Relaxed structures: NaInSe2

In NaInSe2, every In atom was replaced by Sc, V or Sb. Each began in the structure of NaInSe2, and the atoms and the lattice relaxed within its symmetry.

NaVSe2 (R-3m), held on the lattice of NaInSe2, spin-polarized, relaxed in PBEsol:
{"group": "R-3m", "cell": {"a": 3.971, "c": 20.894}, "sites": [["Na", "3b", 0, 0, 0.5], ["Se", "6c", 0, 0, 0.2704], ["V", "3a", 0, 0, 0]]}
